Relaxed structures: PdP3

In PdP3, one P atom in 24 was replaced by B or S. All runs used one cell of 32 atoms, in which the atoms and the lattice relaxed.

PdP3 (Im-3), relaxed in r2SCAN+rVV10:
{"group": "Im-3", "cell": {"a": 8.155}, "sites": [["P", "24g", 0, 0.3635, 0.1348], ["Pd", "8c", 0.25, 0.25, 0.25]]}

PdP3 (Im-3), relaxed in HSE06:
{"group": "Im-3", "cell": {"a": 8.131}, "sites": [["P", "24g", 0, 0.364, 0.1351], ["Pd", "8c", 0.25, 0.25, 0.25]]}

B substituting for P in PdP3 (Im-3), 1 in 24, relaxed in r2SCAN:
32
Lattice="8.1684 -0.0185 0 -0.0185 8.1297 0 0 0 8.0792" pbc="T T T"
P 3.12 1.138 0
B 5.123 1.067 0
P 3.001 7.07 0
P 5.249 7.214 0
P 8.142 2.891 1.099
P 5.18 4.026 1.108
P 2.967 4.056 1.113
P 8.15 5.14 1.099
Pd 6.075 1.989 1.936
Pd 2.045 2.025 2.013
Pd 2.035 6.095 2.009
Pd 6.111 6.083 2.009
P 7.055 -0.007 2.915
P 4.095 1.101 2.926
P 4.072 7.006 2.942
P 1.067 8.126 2.928
P 7.039 2.937 4.04
P 1.096 2.953 4.04
P 7.019 5.134 4.04
P 1.101 5.164 4.04
P 4.072 7.006 5.137
P 7.055 -0.007 5.165
P 4.095 1.101 5.153
P 1.067 8.126 5.152
Pd 2.045 2.025 6.067
Pd 6.075 1.989 6.143
Pd 2.035 6.095 6.07
Pd 6.111 6.083 6.07
P 8.142 2.891 6.98
P 5.18 4.026 6.971
P 2.967 4.056 6.966
P 8.15 5.14 6.98

B substituting for P in PdP3 (Im-3), 1 in 24, relaxed in PBEsol:
32
Lattice="8.1021 -0.0196 0 -0.0196 8.0668 0 0 0 8.0041" pbc="T T T"
P 3.106 1.149 0
B 5.105 1.083 0
P 2.971 7.003 0
P 5.215 7.161 0
P 8.079 2.861 1.105
P 2.927 4.024 1.11
P 5.153 3.996 1.105
P 8.082 5.105 1.106
Pd 6.03 1.973 1.922
Pd 2.028 2.008 1.994
Pd 2.014 6.047 1.991
Pd 6.058 6.034 1.987
P 6.98 -0.008 2.878
P 4.06 1.098 2.882
P 4.038 6.943 2.897
P 1.072 8.061 2.891
P 1.087 2.91 4.002
P 6.965 2.887 4.002
P 1.089 5.134 4.002
P 6.949 5.1 4.002
P 6.98 -0.008 5.126
P 4.06 1.098 5.122
P 4.038 6.943 5.107
P 1.072 8.061 5.113
Pd 2.028 2.008 6.01
Pd 2.014 6.047 6.013
Pd 6.058 6.034 6.017
Pd 6.03 1.973 6.083
P 8.079 2.861 6.899
P 2.927 4.024 6.894
P 5.153 3.996 6.899
P 8.082 5.105 6.898

B substituting for P in PdP3 (Im-3), 1 in 24, relaxed in r2SCAN+rVV10:
32
Lattice="8.1448 -0.0191 0 -0.0191 8.1064 0 0 0 8.0548" pbc="T T T"
P 3.112 1.137 0
B 5.117 1.069 0
P 2.99 7.048 0
P 5.238 7.193 0
P 8.119 2.879 1.098
P 2.956 4.045 1.112
P 5.167 4.015 1.107
P 8.126 5.128 1.098
Pd 6.059 1.983 1.931
Pd 2.039 2.019 2.006
Pd 2.028 6.078 2.003
Pd 6.092 6.065 2.002
P 7.033 -0.007 2.903
P 4.083 1.1 2.916
P 4.06 6.982 2.931
P 1.065 8.102 2.915
P 1.093 2.941 4.027
P 7.012 2.924 4.027
P 1.097 5.149 4.027
P 6.994 5.119 4.027
P 4.083 1.1 5.139
P 4.06 6.982 5.124
P 1.065 8.102 5.139
P 7.033 -0.007 5.152
Pd 2.039 2.019 6.048
Pd 6.059 1.983 6.124
Pd 2.028 6.078 6.052
Pd 6.092 6.065 6.053
P 2.956 4.045 6.942
P 5.167 4.015 6.947
P 8.119 2.879 6.957
P 8.126 5.128 6.957

B substituting for P in PdP3 (Im-3), 1 in 24, relaxed in HSE06:
32
Lattice="8.1245 -0.0172 0 -0.0172 8.0841 0 0 0 8.0241" pbc="T T T"
P 3.104 1.14 0
B 5.102 1.08 0
P 2.991 7.025 0
P 5.228 7.175 0
P 8.097 2.874 1.099
P 2.943 4.033 1.107
P 5.159 4.003 1.102
P 8.108 5.108 1.099
Pd 6.04 1.979 1.922
Pd 2.035 2.012 1.996
Pd 2.028 6.061 1.992
Pd 6.077 6.051 1.993
P 7.012 -0.005 2.895
P 4.072 1.093 2.904
P 4.051 6.971 2.919
P 1.063 8.077 2.909
P 1.09 2.928 4.012
P 7.002 2.917 4.012
P 1.095 5.143 4.012
P 6.981 5.114 4.012
P 7.012 -0.005 5.129
P 4.072 1.093 5.12
P 4.051 6.971 5.105
P 1.063 8.077 5.115
Pd 2.035 2.012 6.028
Pd 2.028 6.061 6.032
Pd 6.077 6.051 6.031
Pd 6.04 1.979 6.102
P 8.097 2.874 6.925
P 2.943 4.033 6.917
P 5.159 4.003 6.922
P 8.108 5.108 6.925

S substituting for P in PdP3 (Im-3), 1 in 24, relaxed in r2SCAN:
32
Lattice="8.19 0.037 0 0.037 8.1703 0 0 0 8.2314" pbc="T T T"
S 5.088 1.024 0
P 2.913 1.074 0
P 2.956 7.021 0
P 5.21 7.039 0
P 8.199 3.006 1.101
P 3.021 4.092 1.117
P 5.223 4.113 1.117
P 8.208 5.231 1.101
Pd 2.065 2.038 2.057
Pd 6.188 2.112 2.114
Pd 2.076 6.133 2.061
Pd 6.17 6.173 2.063
P 1.105 0.009 3.004
P 7.092 0.056 3.001
P 4.117 1.142 3.023
P 4.132 7.08 3.016
P 1.154 3.006 4.116
P 7.131 3.063 4.116
P 1.164 5.206 4.116
P 7.13 5.246 4.116
P 1.105 0.009 5.228
P 7.092 0.056 5.23
P 4.117 1.142 5.209
P 4.132 7.08 5.215
Pd 6.188 2.112 6.117
Pd 2.065 2.038 6.174
Pd 2.076 6.133 6.17
Pd 6.17 6.173 6.169
P 8.199 3.006 7.13
P 3.021 4.092 7.114
P 5.223 4.113 7.114
P 8.208 5.231 7.13

S substituting for P in PdP3 (Im-3), 1 in 24, relaxed in PBEsol:
32
Lattice="8.114 0.0273 0 0.0274 8.0968 0 0 0 8.1582" pbc="T T T"
S 5.074 1.042 0
P 2.896 1.083 0
P 2.929 6.947 0
P 5.167 6.951 0
P 8.122 2.962 1.108
P 2.969 4.056 1.114
P 5.185 4.077 1.114
P 8.129 5.184 1.108
Pd 2.044 2.021 2.038
Pd 2.049 6.077 2.043
Pd 6.107 6.108 2.045
Pd 6.116 2.076 2.079
P 1.112 0.008 2.968
P 7.008 0.042 2.968
P 4.075 1.134 2.98
P 4.082 7.004 2.973
P 1.141 2.957 4.079
P 7.043 2.999 4.079
P 1.146 5.171 4.079
P 7.041 5.2 4.079
P 1.112 0.008 5.19
P 7.008 0.042 5.19
P 4.075 1.134 5.178
P 4.082 7.004 5.186
Pd 2.044 2.021 6.12
Pd 6.116 2.076 6.08
Pd 2.049 6.077 6.115
Pd 6.107 6.108 6.113
P 2.969 4.056 7.044
P 5.185 4.077 7.044
P 8.129 5.184 7.05
P 8.122 2.962 7.05

S substituting for P in PdP3 (Im-3), 1 in 24, relaxed in r2SCAN+rVV10:
32
Lattice="8.1641 0.0345 0 0.0345 8.1445 0 0 0 8.2053" pbc="T T T"
S 5.08 1.029 0
P 2.904 1.073 0
P 2.946 6.999 0
P 5.197 7.017 0
P 8.173 2.99 1.1
P 3.008 4.078 1.116
P 5.207 4.101 1.117
P 8.182 5.215 1.1
Pd 2.057 2.031 2.051
Pd 6.165 2.102 2.104
Pd 2.068 6.113 2.055
Pd 6.149 6.152 2.056
P 1.103 0.009 2.991
P 7.067 0.052 2.989
P 4.103 1.14 3.011
P 4.116 7.053 3.004
P 1.151 2.992 4.103
P 7.102 3.047 4.103
P 1.16 5.19 4.103
P 7.101 5.228 4.103
P 1.103 0.009 5.214
P 7.067 0.052 5.217
P 4.103 1.14 5.194
P 4.116 7.053 5.201
Pd 6.165 2.102 6.101
Pd 6.149 6.152 6.149
Pd 2.057 2.031 6.155
Pd 2.068 6.113 6.151
P 8.173 2.99 7.106
P 3.008 4.078 7.089
P 5.207 4.101 7.089
P 8.182 5.215 7.105

S substituting for P in PdP3 (Im-3), 1 in 24, relaxed in HSE06:
32
Lattice="8.1424 0.049 0 0.049 8.122 0 0 0 8.1911" pbc="T T T"
S 5.029 1.003 0
P 2.886 1.066 0
P 2.939 6.96 0
P 5.179 6.988 0
P 8.151 2.999 1.101
P 3.006 4.072 1.109
P 5.205 4.092 1.11
P 8.163 5.208 1.099
Pd 2.056 2.029 2.049
Pd 6.155 2.111 2.103
Pd 2.073 6.101 2.053
Pd 6.144 6.144 2.056
P 1.103 0.013 2.991
P 7.044 0.073 2.987
P 4.102 1.147 3.002
P 4.124 7.05 2.998
P 1.165 2.994 4.096
P 7.116 3.069 4.096
P 1.177 5.195 4.096
P 7.108 5.238 4.096
P 1.103 0.013 5.2
P 7.044 0.073 5.204
P 4.102 1.147 5.189
P 4.124 7.05 5.193
Pd 2.056 2.029 6.142
Pd 6.155 2.111 6.088
Pd 2.073 6.101 6.138
Pd 6.144 6.144 6.135
P 8.151 2.999 7.09
P 3.006 4.072 7.082
P 5.205 4.092 7.081
P 8.163 5.208 7.093
